Relaxed structures: In4PAsSb2

In In4PAsSb2, every In atom was replaced by Al or Ga. Each began in the structure of In4PAsSb2, and the atoms and the lattice relaxed within its symmetry.

Ga4PAsSb2 (P3m1), held on the lattice of In4PAsSb2, relaxed in PBEsol (VASP):
{"group": "P3m1", "cell": {"a": 4.415, "c": 14.51}, "sites": [["As", "1c", "2/3", "1/3", 0.1768], ["Ga", "1a", 0, 0, 0.2332], ["Ga", "1a", 0, 0, 0.7705], ["Ga", "1c", "2/3", "1/3", 0.5027], ["Ga", "1c", "2/3", "1/3", 0.995], ["P", "1a", 0, 0, 0.942], ["Sb", "1a", 0, 0, 0.4325], ["Sb", "1c", "2/3", "1/3", 0.6984]]}
